Relaxed structures from a DFT study of Mo on Ge's site in GeSe (Pnma)

They can include metastable forms and reference structures, such as a clean host or a free molecule. Learned potentials proposed many of the starting structures, and made any amorphous part.

A periodic cell (Ge23MoSe24, charge +2, atomic moments summing to 1.8 μB), relaxed in r2SCAN+rVV10:
48
Lattice="0 -3.7969 -9.0978 0 -11.3908 0 -10.9665 0 -4.5489" pbc="T T T"
Mo -10.198 -14.369 -13.137
Se -9.501 -12.4 -11.59
Se -9.458 -4.786 -11.516
Se -9.259 -8.57 -11.435
Ge -6.989 -12.375 -10.832
Ge -6.787 -8.503 -10.816
Ge -6.976 -4.572 -10.772
Ge -1.337 -8.614 -9.437
Se -7.22 -10.444 -9.174
Se -7.105 -6.546 -9.157
Se -7.418 -2.723 -9.052
Se -3.703 -12.44 -9.011
Se -3.838 -8.584 -9.012
Se -3.662 -4.759 -9.006
Ge -9.666 -10.377 -8.553
Ge -9.592 -6.554 -8.625
Ge -9.917 -2.781 -8.288
Ge -4.117 -10.524 -7.342
Ge -4.082 -6.697 -7.321
Ge -3.99 -2.913 -7.333
Se -9.367 -8.459 -6.93
Se -1.393 -2.878 -6.878
Se -1.602 -10.43 -6.849
Se -1.586 -6.692 -6.821
Se -9.307 -4.75 -6.831
Se -9.439 -12.119 -6.64
Ge -6.799 -4.67 -6.281
Ge -6.918 -8.565 -6.2
Ge -6.914 -12.184 -6.138
Ge -1.01 -12.277 -5.227
Ge -1.017 -4.819 -5.182
Ge -1.278 -8.571 -5.119
Se -3.6 -12.46 -4.631
Se -3.784 -8.579 -4.582
Se -7.123 -6.601 -4.605
Se -7.133 -2.794 -4.554
Se -7.619 -10.365 -4.508
Se -3.518 -4.773 -4.451
Ge -9.606 -6.592 -4.099
Ge -9.599 -2.959 -4.065
Ge -4.191 -10.564 -3.009
Ge -4.098 -6.696 -2.859
Ge -4.01 -2.859 -2.878
Se -1.734 -10.465 -2.355
Se -1.614 -6.69 -2.12
Se -1.523 -2.829 -2.034
Ge -1.3 -8.674 -0.628
Ge -1.323 -0.791 -0.617

A periodic cell (Ge23MoSe24, atomic moments summing to 1.7 μB), relaxed in r2SCAN+rVV10:
48
Lattice="0 -3.7969 -9.0978 0 -11.3908 0 -10.9665 0 -4.5489" pbc="T T T"
Ge -9.704 -10.424 -13.072
Ge -9.725 -6.629 -13.053
Mo -10.435 -14.226 -12.808
Se -9.474 -12.315 -11.412
Se -9.282 -8.531 -11.408
Se -9.445 -4.746 -11.395
Ge -6.938 -12.344 -10.986
Ge -6.91 -4.65 -10.997
Ge -6.786 -8.485 -10.902
Se -7.084 -10.443 -9.261
Se -7.05 -6.55 -9.243
Se -7.097 -2.812 -9.249
Se -3.559 -12.434 -9.013
Se -3.689 -8.571 -9.034
Se -3.554 -4.728 -9.031
Ge -9.543 -10.411 -8.717
Ge -9.528 -6.594 -8.723
Ge -9.551 -2.854 -8.695
Ge -4.063 -10.496 -7.384
Ge -4.058 -6.67 -7.377
Ge -4.069 -2.892 -7.377
Se -9.306 -12.343 -7.055
Se -9.314 -8.502 -7.03
Se -9.26 -4.727 -6.988
Se -1.629 -10.439 -6.7
Se -1.623 -6.647 -6.699
Se -1.566 -2.886 -6.669
Ge -6.968 -12.187 -6.166
Ge -6.974 -8.63 -6.166
Ge -6.854 -4.701 -6.239
Ge -1.3 -12.294 -4.998
Ge -1.369 -8.543 -4.992
Ge -1.266 -4.831 -4.925
Se -7.886 -10.428 -4.575
Se -7.239 -6.623 -4.587
Se -7.27 -2.792 -4.588
Se -3.807 -12.424 -4.546
Se -3.868 -8.545 -4.525
Se -3.734 -4.768 -4.381
Ge -4.174 -10.498 -2.889
Ge -4.063 -6.716 -2.731
Ge -4.013 -2.844 -2.717
Se -1.658 -10.459 -2.407
Se -1.557 -6.725 -2.13
Se -1.503 -2.786 -2.128
Ge -1.14 -8.838 -0.558
Ge -1.14 -0.696 -0.561
Ge -1.194 -4.758 -0.507

A periodic cell (Ge23MoSe24, charge -2), relaxed in r2SCAN+rVV10:
48
Lattice="0 -3.7969 -9.0978 0 -11.3908 0 -10.9665 0 -4.5489" pbc="T T T"
Ge -9.794 -10.45 -13.054
Ge -9.855 -6.598 -13.045
Mo -10.404 -14.254 -12.701
Se -9.315 -8.534 -11.431
Se -9.499 -12.281 -11.344
Se -9.453 -4.814 -11.322
Ge -6.935 -12.336 -11.071
Ge -6.898 -4.7 -11.103
Ge -6.803 -8.508 -10.962
Ge -1.002 -12.822 -9.472
Se -7.033 -2.839 -9.355
Se -7.062 -10.451 -9.304
Se -7.021 -6.58 -9.297
Se -3.643 -8.56 -9.019
Se -3.389 -4.687 -8.981
Se -3.43 -12.412 -8.929
Ge -9.538 -10.433 -8.779
Ge -9.507 -6.618 -8.817
Ge -9.482 -2.863 -8.803
Ge -3.945 -6.628 -7.363
Ge -3.979 -10.486 -7.342
Ge -3.926 -2.881 -7.284
Se -9.289 -12.384 -7.129
Se -9.313 -8.508 -7.084
Se -9.268 -4.748 -7.08
Se -1.586 -10.416 -6.624
Se -1.582 -6.628 -6.586
Se -1.464 -2.86 -6.514
Ge -6.888 -4.723 -6.277
Ge -6.998 -12.196 -6.17
Ge -7.024 -8.666 -6.161
Ge -1.351 -12.283 -4.871
Ge -1.41 -8.531 -4.887
Ge -1.363 -4.8 -4.675
Se -7.327 -6.634 -4.624
Se -7.378 -2.82 -4.643
Se -3.866 -12.394 -4.55
Se -7.94 -10.453 -4.54
Se -3.927 -8.545 -4.537
Se -3.888 -4.752 -4.498
Ge -4.193 -10.475 -2.839
Ge -4.105 -6.677 -2.785
Ge -4.041 -2.866 -2.758
Se -1.715 -10.409 -2.403
Se -1.572 -2.823 -2.303
Se -1.635 -6.716 -2.242
Ge -1.225 -4.752 -0.716
Ge -0.963 -0.439 -0.422

A periodic cell (Ge23MoSe24, charge -2, atomic moments summing to 1.6 μB), relaxed in r2SCAN+rVV10:
48
Lattice="0 -3.7969 -9.0978 0 -11.3908 0 -10.9665 0 -4.5489" pbc="T T T"
Ge -9.792 -10.448 -13.049
Ge -9.816 -6.637 -13.011
Mo -10.417 -14.336 -12.613
Se -9.294 -8.568 -11.405
Se -9.478 -12.29 -11.35
Se -9.356 -4.892 -11.262
Ge -6.934 -12.366 -11.042
Ge -6.843 -4.765 -10.998
Ge -6.777 -8.543 -10.913
Se -7.055 -10.482 -9.271
Se -7.053 -2.857 -9.314
Se -7 -6.654 -9.193
Se -3.38 -12.377 -9.047
Se -3.67 -8.537 -9.027
Se -3.436 -4.653 -9.005
Ge -9.539 -10.476 -8.757
Ge -9.494 -6.664 -8.8
Ge -9.516 -2.883 -8.785
Ge -3.986 -10.523 -7.422
Ge -3.946 -6.592 -7.367
Ge -3.969 -2.79 -7.396
Se -9.297 -12.415 -7.099
Se -9.293 -4.77 -7.07
Se -9.315 -8.56 -7.04
Se -1.598 -10.396 -6.645
Se -1.582 -6.596 -6.58
Se -1.526 -2.858 -6.523
Ge -6.894 -4.754 -6.3
Ge -6.994 -12.216 -6.147
Ge -7.017 -8.712 -6.119
Ge -1.352 -12.274 -4.914
Ge -1.432 -8.506 -4.923
Se -7.319 -6.653 -4.632
Ge -1.417 -4.802 -4.584
Se -3.943 -4.689 -4.57
Se -7.349 -2.857 -4.644
Se -3.869 -12.338 -4.52
Se -7.916 -10.5 -4.481
Se -3.95 -8.543 -4.545
Ge -4.195 -6.619 -2.864
Ge -4.128 -10.425 -2.805
Ge -4.076 -2.838 -2.788
Se -1.618 -10.372 -2.427
Se -1.732 -6.618 -2.39
Se -1.607 -2.799 -2.306
Ge -1.27 -4.749 -0.752
Ge -0.799 -8.899 -0.462
Ge -0.984 -0.339 -0.441

A periodic cell (Ge23MoSe24, charge -4), relaxed in r2SCAN+rVV10:
48
Lattice="0 -3.7969 -9.0978 0 -11.3908 0 -10.9665 0 -4.5489" pbc="T T T"
Se -9.399 -12.594 -11.798
Se -9.56 -8.659 -11.452
Se -9.535 -4.542 -11.464
Ge -7.125 -8.536 -11.082
Ge -6.963 -12.425 -11.022
Ge -7.052 -4.711 -10.853
Se -7.124 -10.478 -9.365
Se -3.872 -8.556 -9.157
Se -7.224 -6.658 -9.234
Se -7.25 -2.803 -9.153
Se -3.663 -12.394 -8.998
Se -3.542 -4.64 -9.046
Ge -9.53 -10.462 -8.692
Ge -9.645 -6.715 -8.504
Ge -9.665 -2.709 -8.374
Ge -4.232 -10.514 -7.51
Ge -4.141 -6.579 -7.495
Ge -4.277 -2.841 -7.414
Se -9.098 -8.745 -6.862
Se -9.34 -4.749 -6.86
Se -8.864 -12.118 -6.831
Se -1.836 -10.445 -6.665
Se -1.809 -6.633 -6.7
Se -1.897 -2.853 -6.48
Ge -6.809 -4.662 -6.2
Ge -6.335 -8.524 -6.065
Ge -6.061 -12.337 -6.03
Ge -1.492 -12.317 -4.955
Ge -1.527 -8.495 -5.049
Mo -9.502 -10.727 -4.597
Se -6.994 -10.453 -4.562
Se -7.218 -6.61 -4.583
Ge -1.599 -4.714 -4.622
Se -4.116 -4.818 -4.536
Se -7.118 -2.777 -4.542
Se -4.001 -8.59 -4.425
Ge -9.765 -2.097 -4.401
Se -3.959 -12.34 -4.314
Ge -9.763 -6.692 -4.064
Ge -4.226 -6.671 -2.736
Ge -4.289 -2.994 -2.747
Ge -4.162 -10.455 -2.527
Se -1.661 -10.374 -2.462
Se -1.798 -2.977 -2.468
Se -1.779 -6.679 -2.316
Ge -1.395 -4.771 -0.729
Ge -0.801 -0.525 -0.631
Ge -0.606 -9.287 -0.31

A periodic cell (Ge23MoSe24, charge -3, atomic moments summing to 0.8 μB), relaxed in r2SCAN+rVV10:
48
Lattice="0 -3.7969 -9.0978 0 -11.3908 0 -10.9665 0 -4.5489" pbc="T T T"
Ge -9.85 -10.428 -13.042
Ge -9.9 -6.568 -12.985
Mo -10.367 -14.338 -12.628
Se -9.481 -12.274 -11.357
Se -9.304 -8.55 -11.395
Se -9.344 -4.88 -11.224
Ge -6.922 -12.352 -11.075
Ge -6.809 -4.766 -11.027
Ge -6.783 -8.536 -10.932
Se -7.042 -10.479 -9.287
Se -7.023 -2.848 -9.341
Se -6.985 -6.642 -9.214
Se -3.347 -12.385 -8.966
Se -3.678 -8.552 -9.016
Se -3.377 -4.659 -9.001
Ge -9.499 -6.634 -8.86
Ge -9.535 -10.456 -8.806
Ge -9.488 -2.859 -8.815
Ge -3.963 -10.532 -7.37
Ge -3.92 -6.589 -7.37
Ge -3.908 -2.823 -7.334
Se -9.29 -12.392 -7.13
Se -9.32 -8.548 -7.089
Se -9.318 -4.757 -7.103
Se -1.577 -10.399 -6.595
Se -1.567 -6.617 -6.583
Se -1.464 -2.878 -6.493
Ge -6.934 -4.739 -6.307
Ge -6.994 -12.215 -6.158
Ge -7.041 -8.707 -6.154
Ge -1.354 -12.291 -4.854
Ge -1.432 -8.51 -4.858
Se -7.373 -6.649 -4.656
Se -7.411 -2.842 -4.653
Se -3.883 -12.365 -4.556
Se -3.96 -8.545 -4.561
Ge -1.419 -4.795 -4.609
Se -3.951 -4.717 -4.591
Se -7.913 -10.504 -4.491
Ge -4.213 -6.638 -2.873
Ge -4.131 -10.45 -2.806
Ge -4.098 -2.862 -2.816
Se -1.665 -10.348 -2.428
Se -1.773 -6.668 -2.335
Se -1.636 -2.828 -2.346
Ge -1.301 -4.768 -0.77
Ge -0.932 -0.336 -0.422
Ge -0.748 -8.914 -0.313

A periodic cell (Ge23MoSe24, charge -1, atomic moments summing to 0.9 μB), relaxed in r2SCAN+rVV10:
48
Lattice="0 -3.7969 -9.0978 0 -11.3908 0 -10.9665 0 -4.5489" pbc="T T T"
Ge -9.75 -10.431 -13.073
Ge -9.768 -6.622 -13.057
Mo -10.453 -14.241 -12.714
Se -9.51 -12.281 -11.371
Se -9.303 -8.53 -11.43
Se -9.446 -4.802 -11.345
Ge -6.907 -4.678 -11.062
Ge -6.965 -12.332 -11.035
Ge -6.795 -8.504 -10.938
Se -7.076 -10.444 -9.279
Se -7.027 -6.576 -9.276
Se -7.074 -2.826 -9.318
Se -3.471 -12.43 -8.999
Se -3.659 -8.553 -9.026
Se -3.465 -4.689 -9.001
Ge -9.497 -6.613 -8.775
Ge -9.538 -10.412 -8.725
Ge -9.518 -2.867 -8.75
Ge -4.014 -10.496 -7.391
Ge -3.999 -6.628 -7.375
Ge -4.003 -2.874 -7.346
Se -9.3 -12.375 -7.084
Se -9.3 -8.494 -7.044
Se -9.251 -4.746 -7.036
Se -1.61 -10.414 -6.673
Se -1.609 -6.626 -6.611
Se -1.52 -2.9 -6.563
Ge -6.852 -4.723 -6.268
Ge -6.988 -12.186 -6.157
Ge -6.998 -8.658 -6.14
Ge -1.334 -12.284 -4.953
Ge -1.398 -8.531 -4.945
Ge -1.349 -4.833 -4.722
Se -7.284 -6.629 -4.607
Se -7.308 -2.816 -4.625
Se -3.848 -12.401 -4.545
Se -7.918 -10.449 -4.528
Se -3.907 -8.544 -4.515
Se -3.854 -4.747 -4.441
Ge -4.19 -10.49 -2.866
Ge -4.078 -6.685 -2.741
Ge -4.025 -2.844 -2.73
Se -1.672 -10.435 -2.431
Se -1.595 -6.699 -2.223
Se -1.532 -2.787 -2.225
Ge -1.205 -4.753 -0.648
Ge -1.041 -9.037 -0.455
Ge -1.021 -0.522 -0.533

A periodic cell (Ge23MoSe24, charge +1, atomic moments summing to 2.5 μB), relaxed in r2SCAN+rVV10:
48
Lattice="0 -3.7969 -9.0978 0 -11.3908 0 -10.9665 0 -4.5489" pbc="T T T"
Mo -10.364 -14.216 -12.839
Se -9.283 -8.538 -11.458
Se -9.466 -12.271 -11.436
Se -9.469 -4.781 -11.418
Ge -6.951 -12.33 -10.963
Ge -6.924 -4.656 -10.998
Ge -6.788 -8.511 -10.903
Ge -1.287 -8.548 -9.464
Se -7.157 -2.82 -9.26
Se -7.127 -10.435 -9.241
Se -7.041 -6.573 -9.248
Se -3.676 -12.399 -8.99
Se -3.783 -8.569 -9.008
Se -3.634 -4.747 -9.032
Ge -9.589 -10.413 -8.676
Ge -9.509 -6.609 -8.704
Ge -9.602 -2.87 -8.645
Ge -4.036 -2.899 -7.354
Ge -4.12 -10.481 -7.318
Ge -4.107 -6.656 -7.349
Se -9.32 -12.35 -7.013
Se -9.314 -8.503 -6.998
Se -9.227 -4.749 -6.971
Se -1.643 -10.428 -6.744
Se -1.647 -6.658 -6.741
Se -1.528 -2.86 -6.691
Ge -6.798 -4.701 -6.27
Ge -6.962 -12.214 -6.173
Ge -6.951 -8.625 -6.168
Ge -1.217 -12.264 -5.047
Ge -1.332 -8.54 -5.041
Ge -1.155 -4.833 -5.023
Se -7.812 -10.435 -4.562
Se -7.167 -6.619 -4.597
Se -7.216 -2.813 -4.591
Se -3.728 -12.419 -4.536
Se -3.821 -8.544 -4.511
Se -3.649 -4.777 -4.378
Ge -9.633 -6.593 -4.069
Ge -9.677 -2.884 -4.038
Ge -4.173 -10.503 -2.895
Ge -4.077 -6.697 -2.743
Ge -4.004 -2.857 -2.748
Se -1.681 -10.446 -2.33
Se -1.574 -6.694 -2.066
Se -1.512 -2.813 -2.082
Ge -1.27 -8.688 -0.575
Ge -1.224 -0.811 -0.593

A periodic cell (Ge23MoSe24, charge +4), relaxed in r2SCAN+rVV10:
48
Lattice="0 -3.7969 -9.0978 0 -11.3908 0 -10.9665 0 -4.5489" pbc="T T T"
Mo -10.205 -14.261 -13.306
Se -9.564 -12.326 -11.847
Se -9.542 -4.725 -11.806
Se -9.301 -8.555 -11.599
Ge -7.139 -12.413 -10.859
Ge -6.916 -8.523 -10.768
Ge -7.131 -4.65 -10.748
Ge -1.388 -12.565 -9.665
Ge -1.317 -8.659 -9.266
Se -7.445 -10.484 -9.206
Se -7.722 -2.788 -9.187
Se -7.416 -6.583 -9.136
Se -3.694 -4.758 -8.974
Se -3.751 -12.452 -8.905
Se -3.817 -8.604 -8.927
Ge -9.857 -10.379 -8.454
Ge -9.876 -6.586 -8.345
Ge -10.256 -2.788 -8.147
Ge -4.095 -10.523 -7.231
Ge -4.014 -6.679 -7.239
Ge -3.943 -2.942 -7.217
Se -1.556 -10.439 -6.861
Se -1.489 -6.678 -6.868
Se -1.31 -2.859 -6.921
Se -9.284 -4.713 -6.735
Se -9.482 -12.135 -6.577
Se -9.46 -8.581 -6.631
Ge -6.686 -4.617 -6.302
Ge -6.924 -12.205 -6.227
Ge -6.884 -8.561 -6.241
Ge -0.855 -12.29 -5.28
Ge -0.718 -4.818 -5.34
Ge -1.175 -8.558 -5.161
Se -3.386 -12.478 -4.648
Se -3.671 -8.529 -4.606
Se -6.986 -6.558 -4.633
Se -7.046 -2.77 -4.558
Se -7.527 -10.379 -4.545
Se -3.165 -4.77 -4.378
Ge -9.472 -6.484 -4.336
Ge -9.519 -3.008 -4.261
Ge -4.22 -10.551 -3.127
Ge -3.849 -2.856 -2.882
Ge -3.957 -6.653 -2.848
Se -1.825 -10.439 -2.354
Se -1.536 -6.734 -1.974
Se -1.466 -2.819 -1.889
Ge -1.382 -0.707 -0.58

A periodic cell (Ge23MoSe24, charge +3, atomic moments summing to 1.1 μB), relaxed in r2SCAN+rVV10:
48
Lattice="0 -3.7969 -9.0978 0 -11.3908 0 -10.9665 0 -4.5489" pbc="T T T"
Mo -10.195 -14.335 -13.17
Se -9.507 -12.376 -11.67
Se -9.478 -4.784 -11.62
Se -9.272 -8.576 -11.518
Ge -7.048 -12.397 -10.835
Ge -6.854 -8.5 -10.787
Ge -7.035 -4.59 -10.75
Ge -1.343 -8.608 -9.379
Se -7.318 -10.463 -9.193
Se -7.262 -6.555 -9.144
Se -7.568 -2.743 -9.092
Se -3.749 -12.43 -8.951
Se -3.681 -4.745 -8.987
Se -3.837 -8.587 -8.948
Ge -9.752 -10.406 -8.53
Ge -9.719 -6.585 -8.484
Ge -10.066 -2.813 -8.238
Ge -4.118 -10.525 -7.274
Ge -4.04 -6.665 -7.27
Ge -3.967 -2.921 -7.282
Se -9.425 -8.518 -6.86
Se -1.523 -6.685 -6.852
Se -1.337 -2.857 -6.891
Se -1.584 -10.43 -6.836
Se -9.315 -4.752 -6.79
Se -9.459 -12.166 -6.66
Ge -6.77 -4.664 -6.297
Ge -6.914 -12.215 -6.19
Ge -6.911 -8.57 -6.24
Ge -0.778 -4.814 -5.301
Ge -0.962 -12.281 -5.226
Ge -1.215 -8.556 -5.146
Se -3.516 -12.457 -4.63
Se -7.592 -10.386 -4.565
Se -3.708 -8.56 -4.581
Se -7.077 -6.594 -4.632
Se -7.098 -2.793 -4.567
Se -3.303 -4.765 -4.419
Ge -9.569 -6.584 -4.197
Ge -9.576 -2.991 -4.16
Ge -4.191 -10.55 -3.037
Ge -4.038 -6.658 -2.877
Ge -3.965 -2.867 -2.902
Se -1.761 -10.424 -2.323
Se -1.603 -6.678 -2.059
Se -1.527 -2.813 -1.984
Ge -1.34 -8.653 -0.56
Ge -1.352 -0.75 -0.595

A periodic cell (Ge23MoSe24, charge -4), relaxed in r2SCAN+rVV10:
48
Lattice="0 -3.7969 -9.0978 0 -11.3908 0 -10.9665 0 -4.5489" pbc="T T T"
Ge -10.451 -10.239 -12.915
Ge -9.786 -6.538 -12.867
Mo -10.373 -14.408 -12.636
Se -9.513 -12.283 -11.366
Se -9.142 -8.446 -11.187
Se -9.222 -4.792 -11.184
Ge -6.965 -12.285 -11.11
Ge -6.676 -4.732 -10.877
Ge -6.676 -8.467 -10.752
Se -6.973 -2.761 -9.298
Se -7.009 -10.492 -9.211
Ge -0.54 -12.527 -9.06
Se -3.348 -4.734 -9.054
Se -3.165 -12.429 -9.007
Se -3.666 -8.623 -9.02
Se -6.903 -6.56 -9.029
Ge -9.522 -10.402 -8.863
Ge -9.475 -6.589 -8.923
Ge -9.47 -2.791 -8.829
Ge -3.901 -10.623 -7.417
Ge -3.888 -6.637 -7.376
Ge -3.844 -2.892 -7.376
Se -9.35 -12.34 -7.137
Se -9.446 -8.513 -7.139
Se -9.384 -4.655 -7.083
Se -1.527 -6.696 -6.613
Se -1.536 -10.453 -6.546
Se -1.452 -2.982 -6.471
Ge -7.037 -4.764 -6.256
Ge -7.051 -12.166 -6.177
Ge -7.188 -8.592 -6.137
Ge -1.432 -8.528 -4.857
Se -3.965 -12.413 -4.687
Ge -1.396 -12.417 -4.698
Se -7.738 -6.604 -4.659
Se -3.968 -8.609 -4.637
Ge -1.44 -4.862 -4.618
Se -3.993 -4.81 -4.645
Se -7.363 -2.781 -4.618
Se -7.952 -10.466 -4.511
Ge -4.182 -10.542 -2.876
Ge -4.267 -6.726 -2.924
Ge -4.225 -2.908 -2.942
Se -1.734 -10.452 -2.516
Se -1.734 -2.868 -2.491
Se -1.826 -6.728 -2.362
Ge -1.328 -4.796 -0.872
Ge -0.906 -0.277 -0.502

A periodic cell (Ge23MoSe24, charge +2, net moment 2 μB), relaxed in HSE06:
48
Lattice="0 -3.7969 -9.0978 0 -11.3908 0 -10.9665 0 -4.5489" pbc="T T T"
Mo -10.233 -14.348 -13.117
Se -9.526 -12.382 -11.588
Se -9.282 -8.569 -11.453
Se -9.494 -4.794 -11.507
Ge -7.038 -12.374 -10.849
Ge -6.819 -8.51 -10.823
Ge -7.027 -4.57 -10.786
Ge -1.329 -8.603 -9.432
Se -7.247 -10.449 -9.182
Se -7.106 -6.546 -9.167
Se -7.421 -2.723 -9.058
Se -3.659 -12.436 -8.998
Se -3.821 -8.594 -9.013
Se -3.638 -4.762 -8.996
Ge -9.673 -10.361 -8.552
Ge -9.568 -6.564 -8.615
Ge -9.886 -2.787 -8.318
Ge -4.086 -10.521 -7.336
Ge -4.066 -6.704 -7.319
Ge -3.95 -2.906 -7.321
Se -9.37 -8.46 -6.918
Se -1.385 -2.872 -6.867
Se -1.583 -10.43 -6.847
Se -1.578 -6.692 -6.824
Se -9.306 -4.743 -6.828
Se -9.45 -12.131 -6.667
Ge -6.812 -4.66 -6.262
Ge -6.936 -8.579 -6.173
Ge -6.95 -12.18 -6.123
Ge -1.02 -12.277 -5.215
Ge -1.018 -4.825 -5.187
Ge -1.259 -8.567 -5.125
Se -3.568 -12.464 -4.643
Se -3.752 -8.581 -4.593
Se -7.14 -6.598 -4.598
Se -7.663 -10.38 -4.488
Se -3.499 -4.769 -4.458
Se -7.159 -2.785 -4.546
Ge -9.619 -6.594 -4.115
Ge -9.621 -2.952 -4.072
Ge -4.166 -10.568 -3.032
Ge -4.065 -6.697 -2.87
Ge -3.984 -2.858 -2.884
Se -1.724 -10.466 -2.354
Se -1.6 -6.697 -2.098
Se -1.517 -2.825 -2.033
Ge -1.291 -8.685 -0.631
Ge -1.32 -0.802 -0.618

A periodic cell (Ge23MoSe24, charge +1, net moment 3 μB), relaxed in HSE06:
48
Lattice="0 -3.7969 -9.0978 0 -11.3908 0 -10.9665 0 -4.5489" pbc="T T T"
Mo -10.355 -14.217 -12.819
Se -9.474 -12.277 -11.429
Se -9.283 -8.53 -11.447
Se -9.475 -4.776 -11.416
Ge -6.956 -12.336 -10.968
Ge -6.945 -4.641 -10.988
Ge -6.792 -8.507 -10.896
Ge -1.278 -8.556 -9.468
Se -7.146 -10.444 -9.252
Se -7.058 -6.562 -9.255
Se -7.17 -2.808 -9.254
Se -3.643 -12.42 -8.994
Se -3.765 -8.57 -9.016
Se -3.595 -4.738 -9.022
Ge -9.585 -10.402 -8.656
Ge -9.511 -6.606 -8.693
Ge -9.601 -2.87 -8.642
Ge -4.1 -6.66 -7.358
Ge -4.042 -2.9 -7.354
Ge -4.104 -10.489 -7.34
Se -9.329 -12.352 -7.015
Se -9.329 -8.488 -6.981
Se -9.241 -4.746 -6.964
Se -1.64 -6.667 -6.755
Se -1.638 -10.424 -6.745
Se -1.53 -2.859 -6.71
Ge -6.825 -4.7 -6.25
Ge -6.979 -12.195 -6.165
Ge -6.965 -8.633 -6.16
Ge -1.22 -12.263 -5.054
Ge -1.324 -8.541 -5.047
Ge -1.157 -4.84 -5.046
Se -7.841 -10.43 -4.56
Se -7.186 -6.628 -4.591
Se -7.234 -2.795 -4.585
Se -3.715 -12.422 -4.546
Se -3.805 -8.562 -4.52
Se -3.622 -4.767 -4.37
Ge -9.635 -6.593 -4.047
Ge -9.679 -2.875 -4.029
Ge -4.159 -10.513 -2.902
Ge -4.064 -6.708 -2.761
Ge -4.003 -2.845 -2.746
Se -1.68 -10.446 -2.335
Se -1.564 -6.703 -2.067
Se -1.505 -2.823 -2.084
Ge -1.26 -8.694 -0.586
Ge -1.215 -0.816 -0.61

A periodic cell (Ge23MoSe24, net moment 2 μB), relaxed in HSE06:
48
Lattice="0 -3.7969 -9.0978 0 -11.3908 0 -10.9665 0 -4.5489" pbc="T T T"
Ge -9.702 -10.431 -13.056
Ge -9.733 -6.623 -13.041
Mo -10.458 -14.226 -12.813
Se -9.481 -12.309 -11.394
Se -9.29 -8.527 -11.407
Se -9.456 -4.75 -11.38
Ge -6.97 -12.34 -10.986
Ge -6.94 -4.645 -11.009
Ge -6.799 -8.49 -10.904
Se -7.108 -10.44 -9.26
Se -7.064 -6.549 -9.256
Se -7.128 -2.815 -9.256
Se -3.55 -12.424 -9.018
Se -3.677 -8.571 -9.032
Se -3.535 -4.737 -9.039
Ge -9.558 -10.403 -8.712
Ge -9.524 -6.593 -8.722
Ge -9.566 -2.859 -8.686
Ge -4.047 -10.495 -7.378
Ge -4.036 -6.666 -7.378
Ge -4.045 -2.897 -7.388
Se -9.329 -12.345 -7.053
Se -9.323 -8.493 -7.033
Se -9.265 -4.733 -6.981
Se -1.612 -10.429 -6.713
Se -1.609 -6.658 -6.699
Se -1.574 -2.888 -6.673
Ge -6.87 -4.702 -6.231
Ge -7.006 -12.172 -6.148
Ge -7 -8.641 -6.148
Ge -1.271 -12.293 -5.022
Ge -1.347 -8.548 -4.999
Ge -1.231 -4.829 -4.953
Se -7.919 -10.423 -4.559
Se -7.261 -6.628 -4.584
Se -7.299 -2.793 -4.583
Se -3.768 -12.426 -4.545
Se -3.835 -8.545 -4.523
Se -3.698 -4.774 -4.381
Ge -4.144 -10.502 -2.897
Ge -4.045 -6.713 -2.734
Ge -3.983 -2.849 -2.723
Se -1.646 -10.454 -2.41
Se -1.547 -6.736 -2.12
Se -1.483 -2.781 -2.12
Ge -1.152 -8.812 -0.574
Ge -1.139 -0.712 -0.576
Ge -1.199 -4.763 -0.497

A periodic cell (Ge23MoSe24, charge -1, net moment 1 μB), relaxed in HSE06:
48
Lattice="0 -3.7969 -9.0978 0 -11.3908 0 -10.9665 0 -4.5489" pbc="T T T"
Ge -9.744 -10.431 -13.07
Ge -9.756 -6.621 -13.045
Mo -10.483 -14.234 -12.73
Se -9.531 -12.285 -11.369
Se -9.29 -8.534 -11.423
Se -9.466 -4.788 -11.349
Ge -6.947 -4.664 -11.062
Ge -7.007 -12.334 -11.03
Ge -6.797 -8.502 -10.924
Se -7.101 -10.449 -9.277
Se -7.044 -6.56 -9.282
Se -7.104 -2.821 -9.313
Se -3.44 -12.432 -8.997
Se -3.65 -8.552 -9.031
Se -3.443 -4.7 -9.003
Ge -9.505 -6.603 -8.766
Ge -9.55 -10.402 -8.717
Ge -9.542 -2.865 -8.743
Ge -3.999 -10.495 -7.396
Ge -3.979 -6.635 -7.375
Ge -3.967 -2.88 -7.351
Se -9.308 -12.366 -7.087
Se -9.306 -8.49 -7.048
Se -9.257 -4.737 -7.029
Se -1.601 -10.415 -6.68
Se -1.595 -6.638 -6.613
Se -1.523 -2.91 -6.558
Ge -6.868 -4.723 -6.248
Ge -7.011 -12.166 -6.138
Ge -7.011 -8.67 -6.138
Ge -1.306 -12.288 -4.967
Ge -1.382 -8.538 -4.951
Ge -1.325 -4.843 -4.751
Se -3.812 -12.402 -4.556
Se -7.291 -6.641 -4.592
Se -7.312 -2.808 -4.605
Se -7.966 -10.44 -4.526
Se -3.881 -8.547 -4.518
Se -3.817 -4.751 -4.437
Ge -4.165 -10.498 -2.882
Ge -4.065 -6.685 -2.748
Ge -4.005 -2.841 -2.739
Se -1.662 -10.443 -2.434
Se -1.6 -6.699 -2.219
Se -1.525 -2.783 -2.213
Ge -1.207 -4.757 -0.644
Ge -1.041 -9.019 -0.469
Ge -1.037 -0.554 -0.55
